Relaxed structures: CoNi3

The crystal structure of CoNi3 was changed from R-3m to P63/mmc or Pm-3m. The composition was held, and the atoms and the lattice relaxed within each structure's symmetry.

CoNi3 (Pm-3m), spin-polarized, relaxed in PBEsol (VASP):
{"group": "Pm-3m", "cell": {"a": 3.463}, "sites": [["Co", "1a", 0, 0, 0], ["Ni", "3c", 0, 0.5, 0.5]]}
